Relaxed structures: In3GaAl3N7

In In3GaAl3N7, one N atom in 21 (site 7 of 7) was replaced by C, O or P. All runs used one cell of 42 atoms, in which the atoms and the lattice relaxed.

In3GaAl3N7 (Cm), relaxed in r2SCAN+D3(BJ):
{"group": "Cm", "cell": {"a": 14.353, "b": 3.266, "c": 8.008, "beta": 111.63}, "sites": [["Al", "2a", 0.0804, 0.5, 0.7102], ["Al", "2a", 0.2112, 0.5, 0.1363], ["Al", "2a", 0.2764, 0, 0.8636], ["Ga", "2a", 0.1449, 0, 0.4273], ["In", "2a", 0.0018, 0, 0.9888], ["In", "2a", 0.354, 0.5, 0.5809], ["In", "2a", 0.4255, 0, 0.286], ["N", "2a", 0.0105, 0, 0.2571], ["N", "2a", 0.0857, 0.5, 0.948], ["N", "2a", 0.1456, 0, 0.6764], ["N", "2a", 0.2074, 0.5, 0.3729], ["N", "2a", 0.2721, 0, 0.1], ["N", "2a", 0.3405, 0.5, 0.8399], ["N", "2a", 0.4441, 0, 0.5626]]}

C substituting for N (site 7 of 7) in In3GaAl3N7 (Cm), 1 in 21, spin-polarized, relaxed in r2SCAN:
42
Lattice="3.0136 0 -7.499 7.2312 -4.8941 0.03 -7.2312 -4.8941 -0.03" pbc="T T T"
N 6.63 -6.525 -6.759
N -0.553 -4.88 -6.743
N 6.678 -3.277 -6.713
Al 5.657 -4.886 -6.46
Al -1.574 -3.271 -6.49
Al -1.521 -6.525 -6.436
N 2.396 -6.525 -5.562
N -4.841 -4.895 -5.589
N 2.39 -3.262 -5.559
In 1.058 -1.631 -5.391
In 1.082 -8.159 -5.33
In 1.082 -4.891 -5.33
N -2.313 -6.525 -4.684
N 4.896 -4.899 -4.694
N -2.335 -3.258 -4.724
Ga 3.821 -6.525 -4.282
Ga -3.396 -4.891 -4.327
Ga 3.836 -3.265 -4.297
N 0.507 -8.16 -3.271
N 0.507 -4.891 -3.271
N 0.508 -1.631 -3.343
In -0.844 -6.525 -3.117
In 6.382 -4.9 -3.119
In -0.85 -3.256 -3.149
N -4.136 -4.883 -2.475
N 3.062 -6.525 -2.42
N 3.095 -3.273 -2.445
Al 2.054 -1.631 -2.254
Al 2.03 -8.169 -2.17
Al 2.03 -4.882 -2.17
N -1.822 -6.525 -1.194
N 5.384 -4.891 -1.198
N -1.848 -3.266 -1.228
Al 4.388 -6.525 -1.022
Al -2.839 -4.901 -1.034
Al 4.392 -3.256 -1.004
N 1.386 -8.184 -0.382
N 1.386 -4.867 -0.382
C 1.449 -1.631 -0.402
In 0.052 -6.525 -0.066
In 0.004 -3.235 -0.074
In 0.004 -0.027 -0.074

C substituting for N (site 7 of 7) in In3GaAl3N7 (Cm), 1 in 21, spin-polarized, relaxed in r2SCAN+D3(BJ):
42
Lattice="3.0025 0 -7.4765 7.2083 -4.8782 0.0314 -7.2083 -4.8782 -0.0314" pbc="T T T"
N 6.606 -6.504 -6.738
N -0.554 -4.864 -6.723
N 6.654 -3.266 -6.691
Al -1.571 -3.26 -6.471
Al -1.518 -6.504 -6.417
Al 5.637 -4.87 -6.44
N -4.826 -4.879 -5.574
N 2.388 -6.504 -5.546
N 2.382 -3.251 -5.543
In 1.051 -1.626 -5.377
In 1.076 -8.133 -5.314
In 1.076 -4.876 -5.314
N -2.306 -6.504 -4.671
N 4.88 -4.884 -4.679
N -2.328 -3.247 -4.711
Ga 3.809 -6.504 -4.269
Ga -3.385 -4.876 -4.315
Ga 3.823 -3.255 -4.284
N 0.505 -8.134 -3.26
N 0.505 -4.875 -3.26
N 0.506 -1.626 -3.333
In -0.844 -6.504 -3.107
In 6.359 -4.885 -3.108
In -0.849 -3.246 -3.139
N -4.122 -4.868 -2.47
N 3.053 -6.504 -2.413
N 3.086 -3.263 -2.438
Al 2.025 -8.143 -2.164
Al 2.025 -4.866 -2.164
Al 2.05 -1.626 -2.249
N -1.818 -6.504 -1.188
N 5.365 -4.875 -1.191
N -1.843 -3.255 -1.223
Al 4.372 -6.504 -1.018
Al -2.831 -4.885 -1.031
Al 4.377 -3.245 -1
N 1.383 -8.158 -0.381
N 1.383 -4.85 -0.381
C 1.446 -1.626 -0.402
In 0.052 -6.504 -0.067
In 0.004 -3.225 -0.076
In 0.004 -0.028 -0.076

C substituting for N (site 7 of 7) in In3GaAl3N7 (Cm), 1 in 21, spin-polarized, relaxed in HSE06:
42
Lattice="3.0071 0 -7.4904 7.2105 -4.89 0.0278 -7.2105 -4.89 -0.0278" pbc="T T T"
N 6.617 -6.52 -6.749
N -0.542 -4.875 -6.73
N 6.669 -3.275 -6.702
Al 5.643 -4.881 -6.455
Al -1.567 -3.27 -6.483
Al -1.507 -6.52 -6.425
N 2.386 -6.52 -5.56
N -4.833 -4.893 -5.583
N 2.378 -3.257 -5.555
In 1.055 -1.63 -5.381
In 1.085 -8.153 -5.321
In 1.085 -4.887 -5.321
N -2.299 -6.52 -4.674
N 4.887 -4.895 -4.686
N -2.323 -3.255 -4.714
Ga 3.811 -6.52 -4.281
Ga -3.384 -4.888 -4.325
Ga 3.826 -3.262 -4.297
N 0.501 -8.154 -3.272
N 0.501 -4.886 -3.272
N 0.5 -1.63 -3.342
In -0.838 -6.52 -3.112
In 6.365 -4.896 -3.116
In -0.845 -3.254 -3.144
N -4.124 -4.88 -2.474
N 3.051 -6.52 -2.419
N 3.087 -3.27 -2.446
Al 2.049 -1.63 -2.256
Al 2.02 -8.164 -2.166
Al 2.02 -4.876 -2.166
N -1.808 -6.52 -1.194
N 5.375 -4.888 -1.202
N -1.836 -3.263 -1.23
Al 4.374 -6.52 -1.023
Al -2.83 -4.898 -1.032
Al 4.38 -3.252 -1.004
N 1.372 -8.183 -0.379
N 1.372 -4.857 -0.379
C 1.448 -1.63 -0.401
In 0.055 -6.52 -0.062
In -0.002 -3.233 -0.07
In -0.002 -0.027 -0.07

O substituting for N (site 7 of 7) in In3GaAl3N7 (Cm), 1 in 21, relaxed in r2SCAN:
42
Lattice="3.0171 0 -7.4469 7.2477 -4.9082 0.033 -7.2477 -4.9082 -0.033" pbc="T T T"
N 6.643 -6.544 -6.685
N -0.594 -4.914 -6.728
N 6.654 -3.266 -6.695
Al -1.532 -6.544 -6.428
Al 5.663 -4.904 -6.414
Al -1.585 -3.276 -6.447
N -4.852 -4.926 -5.56
N 2.398 -6.544 -5.538
N 2.396 -3.255 -5.527
In 1.082 -8.181 -5.321
In 1.082 -4.908 -5.321
In 1.055 -1.636 -5.298
N -2.352 -6.544 -4.71
N 4.894 -4.908 -4.655
N -2.354 -3.272 -4.688
Ga 3.823 -6.544 -4.255
Ga -3.413 -4.907 -4.292
Ga 3.834 -3.274 -4.259
N 0.514 -8.182 -3.262
N 0.514 -4.906 -3.262
N 0.516 -1.636 -3.197
In -0.842 -6.544 -3.141
In 6.399 -4.905 -3.104
In -0.848 -3.276 -3.137
N 3.073 -6.544 -2.394
N -4.164 -4.916 -2.426
N 3.084 -3.264 -2.393
Al 2.033 -8.184 -2.154
Al 2.033 -4.905 -2.154
Al 2.074 -1.636 -2.177
N -1.825 -6.544 -1.211
N 5.404 -4.911 -1.181
N -1.844 -3.269 -1.214
Al 4.403 -6.544 -0.998
Al -2.826 -4.912 -1.036
Al 4.422 -3.268 -1.003
N 1.392 -8.211 -0.379
N 1.392 -4.877 -0.379
O 1.494 -1.636 -0.385
In 0.009 -9.791 -0.081
In 0.065 -6.544 -0.09
In 0.009 -3.298 -0.081

O substituting for N (site 7 of 7) in In3GaAl3N7 (Cm), 1 in 21, relaxed in PBEsol:
42
Lattice="3.0112 0 -7.4478 7.2311 -4.9121 0.032 -7.2311 -4.9121 -0.032" pbc="T T T"
N 6.632 -6.55 -6.683
N -0.59 -4.918 -6.726
N 6.641 -3.269 -6.694
Al -1.529 -6.55 -6.423
Al 5.653 -4.908 -6.41
Al -1.578 -3.279 -6.442
N -4.842 -4.93 -5.561
N 2.392 -6.55 -5.541
N 2.389 -3.257 -5.529
In 1.08 -8.187 -5.324
In 1.08 -4.912 -5.324
In 1.053 -1.637 -5.3
N -2.349 -6.55 -4.702
N 4.881 -4.912 -4.651
N -2.35 -3.275 -4.683
Ga 3.816 -6.55 -4.253
Ga -3.404 -4.911 -4.289
Ga 3.827 -3.276 -4.257
N 0.509 -8.189 -3.269
N 0.509 -4.91 -3.269
N 0.509 -1.637 -3.208
In -0.839 -6.55 -3.141
In 6.385 -4.908 -3.106
In -0.846 -3.279 -3.138
N 3.068 -6.55 -2.398
N -4.154 -4.919 -2.428
N 3.077 -3.268 -2.396
Al 2.029 -8.19 -2.158
Al 2.029 -4.91 -2.158
Al 2.068 -1.637 -2.18
N -1.815 -6.55 -1.211
N 5.398 -4.916 -1.183
N -1.833 -3.271 -1.215
Al 4.397 -6.55 -0.998
Al -2.815 -4.916 -1.036
Al 4.416 -3.27 -1.004
N 1.387 -8.216 -0.38
N 1.387 -4.883 -0.38
O 1.479 -1.637 -0.385
In 0.008 -9.794 -0.079
In 0.066 -6.55 -0.09
In 0.008 -3.305 -0.079

O substituting for N (site 7 of 7) in In3GaAl3N7 (Cm), 1 in 21, relaxed in r2SCAN+D3(BJ):
42
Lattice="3.0061 0 -7.4225 7.2261 -4.8921 0.0349 -7.2261 -4.8921 -0.0349" pbc="T T T"
N 6.62 -6.523 -6.661
N -0.594 -4.897 -6.705
N 6.632 -3.256 -6.67
Al -1.528 -6.523 -6.406
Al 5.644 -4.888 -6.392
Al -1.582 -3.266 -6.427
N 2.39 -6.523 -5.521
N -4.838 -4.91 -5.544
N 2.388 -3.243 -5.51
In 1.076 -8.155 -5.306
In 1.076 -4.891 -5.306
In 1.047 -1.631 -5.281
N -2.347 -6.523 -4.695
N -2.349 -3.261 -4.674
N 4.877 -4.892 -4.639
Ga -3.404 -4.89 -4.279
Ga 3.81 -6.523 -4.24
Ga 3.822 -3.263 -4.244
N 0.512 -8.156 -3.251
N 0.512 -4.89 -3.251
N 0.513 -1.631 -3.184
In -0.842 -6.523 -3.131
In 6.377 -4.888 -3.093
In -0.849 -3.265 -3.128
N 3.064 -6.523 -2.387
N -4.151 -4.9 -2.42
N 3.075 -3.254 -2.385
Al 2.07 -1.631 -2.17
Al 2.028 -8.157 -2.148
Al 2.028 -4.889 -2.148
N -1.821 -6.523 -1.205
N 5.385 -4.895 -1.175
N -1.841 -3.259 -1.21
Al 4.389 -6.523 -0.993
Al -2.818 -4.896 -1.033
Al 4.408 -3.257 -0.998
N 1.388 -8.186 -0.378
N 1.388 -4.86 -0.378
O 1.495 -1.631 -0.383
In 0.01 -9.763 -0.084
In 0.066 -6.523 -0.092
In 0.01 -3.282 -0.084

O substituting for N (site 7 of 7) in In3GaAl3N7 (Cm), 1 in 21, relaxed in HSE06:
42
Lattice="3.0105 0 -7.4389 7.2237 -4.9067 0.0296 -7.2237 -4.9067 -0.0296" pbc="T T T"
N 6.63 -6.542 -6.677
N -0.579 -4.911 -6.711
N 6.645 -3.267 -6.681
Al -1.517 -6.542 -6.418
Al 5.647 -4.903 -6.41
Al -1.576 -3.275 -6.439
N -4.837 -4.92 -5.553
N 2.385 -6.542 -5.535
N 2.386 -3.258 -5.523
In 1.084 -8.179 -5.311
In 1.084 -4.905 -5.311
In 1.061 -1.636 -5.299
N -2.336 -6.542 -4.697
N -2.338 -3.27 -4.677
N 4.886 -4.908 -4.647
Ga 3.812 -6.542 -4.253
Ga -3.398 -4.903 -4.287
Ga 3.825 -3.275 -4.258
N 0.505 -8.178 -3.263
N 0.505 -4.906 -3.263
N 0.511 -1.636 -3.211
In -0.839 -6.542 -3.131
In 6.382 -4.904 -3.1
In -0.842 -3.274 -3.13
N 3.061 -6.542 -2.394
N -4.151 -4.915 -2.425
N 3.072 -3.263 -2.395
Al 2.021 -8.182 -2.15
Al 2.021 -4.903 -2.15
Al 2.065 -1.636 -2.178
N -1.812 -6.542 -1.207
N 5.389 -4.906 -1.188
N -1.835 -3.272 -1.218
Al 4.39 -6.542 -0.999
Al -2.818 -4.912 -1.034
Al 4.405 -3.266 -1.004
N 1.374 -8.211 -0.376
N 1.374 -4.873 -0.376
O 1.502 -1.636 -0.387
In 0.066 -6.542 -0.084
In 0.007 -3.285 -0.079
In 7.231 -4.893 -0.05

P substituting for N (site 7 of 7) in In3GaAl3N7 (Cm), 1 in 21, relaxed in r2SCAN:
42
Lattice="3.0123 0 -7.5661 7.2376 -4.9576 0.034 -7.2376 -4.9576 -0.034" pbc="T T T"
N 6.662 -6.61 -6.84
N -0.532 -4.939 -6.779
N 6.705 -3.324 -6.745
Al -1.559 -3.297 -6.559
Al 5.678 -4.965 -6.525
Al -1.411 -6.61 -6.358
N 2.388 -6.61 -5.588
N -4.855 -4.929 -5.609
N 2.382 -3.334 -5.575
In 1.093 -1.653 -5.52
In 1.082 -8.26 -5.313
In 1.082 -4.961 -5.313
N -2.315 -3.286 -4.781
N -2.292 -6.61 -4.678
N 4.922 -4.977 -4.747
Ga -3.365 -4.924 -4.391
Ga 3.872 -3.339 -4.357
Ga 3.836 -6.61 -4.321
N 0.503 -1.653 -3.48
N 0.491 -8.264 -3.258
N 0.491 -4.956 -3.258
In -0.838 -3.285 -3.178
In -0.844 -6.61 -3.082
In 6.4 -4.978 -3.144
N 3.071 -6.61 -2.459
N -4.132 -4.942 -2.543
N 3.105 -3.321 -2.509
Al 2.112 -1.653 -2.51
Al 2.033 -8.263 -2.174
Al 2.033 -4.957 -2.174
N -1.903 -3.336 -1.275
N -1.842 -6.61 -1.176
N 5.334 -4.927 -1.241
Al -2.87 -4.981 -1.052
Al 4.387 -6.61 -1.048
Al 4.367 -3.282 -1.018
N 1.413 -8.224 -0.377
N 1.413 -4.996 -0.377
P 1.313 -1.653 -0.425
In -0.113 -9.716 -0.055
In -0.113 -3.504 -0.055
In 0.061 -6.61 -0.032

P substituting for N (site 7 of 7) in In3GaAl3N7 (Cm), 1 in 21, relaxed in PBEsol:
42
Lattice="3.0033 0 -7.5654 7.2191 -4.9595 0.0353 -7.2191 -4.9595 -0.0353" pbc="T T T"
N 6.643 -6.613 -6.837
N -0.53 -4.939 -6.775
N 6.689 -3.327 -6.739
Al -1.557 -3.299 -6.555
Al 5.662 -4.967 -6.52
Al -1.402 -6.613 -6.349
N 2.38 -6.613 -5.588
N -4.845 -4.933 -5.613
N 2.375 -3.332 -5.577
In 1.087 -1.653 -5.52
In 1.08 -8.264 -5.314
In 1.08 -4.962 -5.314
N -2.311 -3.286 -4.776
N -2.291 -6.613 -4.671
N 4.908 -4.98 -4.741
Ga -3.355 -4.925 -4.392
Ga 3.865 -3.34 -4.357
Ga 3.827 -6.613 -4.318
N 0.493 -1.653 -3.482
N 0.483 -8.267 -3.264
N 0.483 -4.958 -3.264
In -0.837 -3.287 -3.176
In -0.843 -6.613 -3.08
In 6.382 -4.978 -3.141
N 3.062 -6.613 -2.461
N -4.122 -4.942 -2.549
N 3.097 -3.324 -2.513
Al 2.111 -1.653 -2.521
Al 2.027 -8.267 -2.175
Al 2.027 -4.958 -2.175
N -1.897 -3.338 -1.276
N -1.834 -6.613 -1.174
N 5.322 -4.928 -1.241
Al -2.865 -4.984 -1.051
Al 4.378 -6.613 -1.047
Al 4.354 -3.281 -1.015
N 1.405 -8.229 -0.377
N 1.405 -4.997 -0.377
P 1.322 -1.653 -0.429
In -0.112 -9.725 -0.057
In -0.112 -3.501 -0.057
In 0.058 -6.613 -0.032

P substituting for N (site 7 of 7) in In3GaAl3N7 (Cm), 1 in 21, relaxed in r2SCAN+D3(BJ):
42
Lattice="2.9998 0 -7.5433 7.2121 -4.9419 0.0357 -7.2121 -4.9419 -0.0357" pbc="T T T"
N 6.636 -6.589 -6.818
N -0.533 -4.923 -6.758
N 6.679 -3.314 -6.722
Al 5.657 -4.95 -6.504
Al -1.555 -3.287 -6.54
Al -1.408 -6.589 -6.339
N 2.378 -6.589 -5.571
N -4.838 -4.913 -5.594
N 2.374 -3.323 -5.558
In 1.088 -1.647 -5.507
In 1.075 -8.233 -5.297
In 1.075 -4.945 -5.297
N -2.307 -3.275 -4.768
N -2.285 -6.589 -4.664
N 4.905 -4.961 -4.732
Ga -3.353 -4.908 -4.38
Ga 3.823 -6.589 -4.308
Ga 3.86 -3.328 -4.344
N 0.5 -1.647 -3.47
N 0.487 -8.238 -3.246
N 0.487 -4.94 -3.246
In -0.837 -3.274 -3.167
In -0.844 -6.589 -3.071
In 6.375 -4.963 -3.132
N 3.061 -6.589 -2.453
N -4.117 -4.926 -2.538
N 3.095 -3.311 -2.502
Al 2.107 -1.647 -2.505
Al 2.028 -8.237 -2.168
Al 2.028 -4.941 -2.168
N -1.899 -3.325 -1.27
N -1.838 -6.589 -1.17
N 5.313 -4.912 -1.235
Al 4.37 -6.589 -1.043
Al -2.863 -4.965 -1.048
Al 4.349 -3.272 -1.012
N 1.41 -8.198 -0.377
N 1.41 -4.98 -0.377
P 1.31 -1.647 -0.426
In -0.113 -9.684 -0.057
In -0.113 -3.495 -0.057
In 0.061 -6.589 -0.033

P substituting for N (site 7 of 7) in In3GaAl3N7 (Cm), 1 in 21, relaxed in HSE06:
42
Lattice="3.0033 0 -7.5571 7.2136 -4.9547 0.033 -7.2136 -4.9547 -0.033" pbc="T T T"
N 6.645 -6.606 -6.829
N -0.523 -4.936 -6.765
N 6.691 -3.322 -6.732
Al -1.553 -3.296 -6.551
Al 5.661 -4.962 -6.518
Al -1.4 -6.606 -6.346
N 2.375 -6.606 -5.584
N -4.845 -4.928 -5.607
N 2.369 -3.33 -5.574
In 1.089 -1.652 -5.508
In 1.083 -8.255 -5.305
In 1.083 -4.957 -5.305
N -2.304 -3.285 -4.771
N -2.28 -6.606 -4.668
N 4.91 -4.973 -4.738
Ga -3.354 -4.922 -4.39
Ga 3.86 -3.336 -4.357
Ga 3.824 -6.606 -4.319
N 0.493 -1.652 -3.475
N 0.484 -8.259 -3.261
N 0.484 -4.953 -3.261
In -0.834 -3.284 -3.172
In -0.839 -6.606 -3.077
In 6.38 -4.973 -3.139
N 3.059 -6.606 -2.458
N -4.119 -4.939 -2.543
N 3.095 -3.319 -2.51
Al 2.105 -1.652 -2.51
Al 2.022 -8.259 -2.17
Al 2.022 -4.954 -2.17
N -1.89 -3.335 -1.276
N -1.828 -6.606 -1.176
N 5.323 -4.923 -1.243
Al 4.372 -6.606 -1.047
Al -2.862 -4.979 -1.05
Al 4.352 -3.279 -1.017
N 1.398 -8.22 -0.374
N 1.398 -4.992 -0.374
P 1.316 -1.652 -0.425
In -0.113 -9.716 -0.054
In -0.113 -3.497 -0.054
In 0.061 -6.606 -0.027
